Relaxed structures: HfNbO4

In HfNbO4, one Hf atom in 4 was replaced by Si, V or In. All runs used one cell of 24 atoms, in which the atoms and the lattice relaxed.

Si substituting for Hf in HfNbO4 (P-4m2), 1 in 4, relaxed in PBE (VASP):
{"group": "I-4m2", "cell": {"a": 7.052, "c": 10.355}, "sites": [["Hf", "2d", 0, 0.5, 0.75], ["Hf", "4e", 0, 0, 0.2525], ["Nb", "8g", 0.2459, 0.2459, 0.5], ["O", "8i", 0, 0.1996, 0.4068], ["O", "8i", 0, 0.2056, 0.9026], ["O", "8i", 0, 0.2682, 0.6459], ["O", "8i", 0, 0.2976, 0.1618], ["Si", "2c", 0, 0.5, 0.25]]}

V substituting for Hf in HfNbO4 (P-4m2), 1 in 4, relaxed in PBE (VASP):
{"group": "I-4m2", "cell": {"a": 7.098, "c": 10.262}, "sites": [["Hf", "2d", 0, 0.5, 0.75], ["Hf", "4e", 0, 0, 0.2524], ["Nb", "8g", 0.2489, 0.2489, 0.5], ["O", "8i", 0, 0.2099, 0.4048], ["O", "8i", 0, 0.212, 0.9006], ["O", "8i", 0, 0.2677, 0.6445], ["O", "8i", 0, 0.2813, 0.1509], ["V", "2c", 0, 0.5, 0.25]]}

In substituting for Hf in HfNbO4 (P-4m2), 1 in 4, relaxed in PBE (VASP):
{"group": "I-4m2", "cell": {"a": 7.133, "c": 10.545}, "sites": [["Hf", "2d", 0, 0.5, 0.75], ["Hf", "4e", 0, 0, 0.2525], ["In", "2c", 0, 0.5, 0.25], ["Nb", "8g", 0.2445, 0.2445, 0], ["O", "8i", 0, 0.2323, 0.1415], ["O", "8i", 0, 0.2426, 0.6557], ["O", "8i", 0, 0.2532, 0.4141], ["O", "8i", 0, 0.282, 0.9047]]}
